Relaxed structures: Sc2O3

In Sc2O3, one Sc atom in 16 was replaced by Al or Y. All runs used one cell of 40 atoms, in which the atoms and the lattice relaxed.

Al substituting for Sc in Sc2O3 (R-3c), 1 in 16, relaxed in PBEsol (VASP):
{"group": "R3", "cell": {"a": 10.58, "c": 14.082}, "sites": [["Al", "3a", 0, 0, 0.1476], ["O", "9b", 0.0005, 0.6497, 0.2513], ["O", "9b", 0.0021, 0.8507, 0.7511], ["O", "9b", 0.0152, 0.1845, 0.5838], ["O", "9b", 0.0161, 0.8473, 0.0857], ["O", "9b", 0.0192, 0.3359, 0.0819], ["O", "9b", 0.1476, 0.0074, 0.2446], ["O", "9b", 0.1651, 0.6855, 0.0823], ["O", "9b", 0.1659, 0.4815, 0.5827], ["Sc", "3a", 0, 0, 0.3544], ["Sc", "3a", 0, 0, 0.6439], ["Sc", "3a", 0, 0, 0.8569], ["Sc", "9b", 0.0007, 0.5004, 0.1448], ["Sc", "9b", 0.0008, 0.4998, 0.6433], ["Sc", "9b", 0.0053, 0.5023, 0.8558], ["Sc", "9b", 0.1687, 0.831, 0.6918]]}

Y substituting for Sc in Sc2O3 (R-3c), 1 in 16, relaxed in PBEsol (VASP):
{"group": "R3", "cell": {"a": 10.699, "c": 14.195}, "sites": [["O", "9b", 0.0026, 0.352, 0.7513], ["O", "9b", 0.0043, 0.1547, 0.2527], ["O", "9b", 0.0173, 0.82, 0.0824], ["O", "9b", 0.0182, 0.6847, 0.5824], ["O", "9b", 0.0188, 0.1836, 0.583], ["O", "9b", 0.1495, 0.147, 0.7492], ["O", "9b", 0.1679, 0.4843, 0.5848], ["O", "9b", 0.1683, 0.6826, 0.0842], ["Sc", "3a", 0, 0, 0.3568], ["Sc", "3a", 0, 0, 0.6437], ["Sc", "3a", 0, 0, 0.8554], ["Sc", "9b", 0.0035, 0.5022, 0.3549], ["Sc", "9b", 0.1665, 0.3334, 0.4766], ["Sc", "9b", 0.1666, 0.8322, 0.9773], ["Sc", "9b", 0.1682, 0.8305, 0.19], ["Y", "3a", 0, 0, 0.1378]]}
